Computed properties of MgGeAlIn3S8 (R3m)

MgGeAlIn3S8 was modelled from MgGeIn4S8 (R3m) by replacing 25% of the In by Al in an ordered pattern.

The geometry is from r2SCAN (VASP, 500 eV cutoff) under symmetry constraints. Single-point runs followed with the hybrid HSE06 (VASP). Values from PBEsol (VASP) follow a separate relaxation.

Computing times, on virtual CPUs of a shared AMD EPYC server
Method | k-points | One run
r2SCAN (VASP) | 6×6×6 | not given
r2SCAN (GPAW) | 6×6×6 | 12 min on 8 CPUs
PBEsol (VASP) | 6×6×6 | not given
HSE06 (VASP) | 6×6×6 | not given
One run is the wall time to compute the 14-atom cell from scratch, at fixed geometry with those k-points, plus any analysis of its bands, orbitals and charges, which differs between methods. HSE06 (VASP) takes its exact exchange from every second k-point along each axis.

The formation energy's elemental references include the S8 molecule. The density of states is a broadened average over interpolated bands, and can be 20% or more from the value at the Fermi level itself.

The crystal is trigonal (R3m). Its primitive cell in extended XYZ format, in Å:
14
Lattice="3.8201 2.2056 6.0511 -3.8201 2.2056 6.0511 0 -4.4111 6.0511" pbc="T T T"
Mg 0 0 0.045
S 0 0 6.751
S 0 0 15.748
S 1.79 -1.033 12.815
S 0 2.067 12.815
S -1.79 -1.033 12.815
S -1.939 1.119 9.7
S 0 -2.239 9.7
S 1.939 1.119 9.7
Ge 0 0 11.325
Al 0 0 4.338
In 1.948 -1.125 8.253
In 0 2.25 8.253
In -1.948 -1.125 8.253

Property | r2SCAN | HSE06 | PBEsol
Band gap (eV) | 0.36 | 0.68 | 0.00
Formation energy (eV/atom) | −0.859 | n/a | −0.710
Volume per atom (Å³) | 21.85 | n/a | 21.54
Density of states within 0.4 eV of E_F (states/eV per atom) | n/a | n/a | 0.11

In r2SCAN the gap is indirect; the valence edge is mainly S p and Ge s; the conduction edge is mainly In s and S s.

At 0 K, the machine-learned potential PET-MAD-S 1.6 finds no imaginary vibration at the zone centre. Its r2SCAN energy of mixing from MgGeIn4S8 and MgGeAl4S8 in the R3m structure is +9 meV/atom.